Mn2IrAu (P4/mmm)

The starting structure is that of NiPt (P4/mmm), with Ni replaced by Mn and Pt replaced by equal parts of Ir and Au in one ordered arrangement.

PBEsol: plane-wave DFT (GPAW), gave the structure
MACE-MPA-0: machine-learned potential, relaxed for itself

Computing times, on virtual CPUs of a shared server
Method | k-points | One run
PBEsol (GPAW) | 14×14×5 | 2.4 min on 4 CPUs
MACE-MPA-0 | n/a | under 1 s on 1 CPU
One run is the wall time to compute the 4-atom cell from scratch, at fixed geometry with those k-points, plus any analysis of its bands, orbitals and charges, which differs between methods.

The density of states is a broadened average over interpolated bands, and can be 20% or more from the value at the Fermi level itself. PBEsol: This metal's shear constants change too much with the k-mesh or smearing to give. The formation energy's elemental references include antiferromagnetic fcc Mn. The Fermi velocity is from interpolated bands, which at times puts it 10 to 20% too low. Bulk Mn2IrAu was computed with parallel spins. At its relaxed geometry under PBEsol, the lower of two antiparallel starts ends about 300 meV per magnetic atom lower, so the moment, gap and stability given are not the ground state's.

The crystal is tetragonal, P4/mmm (No. 123), with a = 2.797 Å, c = 7.318 Å. Its sites are Mn 2h (1/2, 1/2, 0.232); Ir 1a (0, 0, 0); Au 1b (0, 0, 1/2).

Property | Method and value
Formation energy (eV/atom) | PBEsol gives 0.072, MACE-MPA-0 gives −0.086
Spin moment per atom (μB) | PBEsol gives 1.67
Volume per atom (Å³) | PBEsol gives 14.31, MACE-MPA-0 gives 15.35
Bulk modulus (GPa) | PBEsol gives 132, MACE-MPA-0 gives 141
Density of states at E_F (states/eV per atom) | PBEsol gives 1.11
Highest phonon at Γ (cm⁻¹) | PBEsol gives 256, MACE-MPA-0 gives 237
Mean Fermi velocity (10⁵ m/s) | PBEsol gives 2.8

It has no band gap in PBEsol, and the states at the Fermi level are mainly Mn d and Ir d. In Quantum ESPRESSO, PBEsol gives a formation energy of 0.029 eV/atom.

At 0 K, PBEsol finds no imaginary vibration at the zone centre. In PBEsol it is unstable against its elements.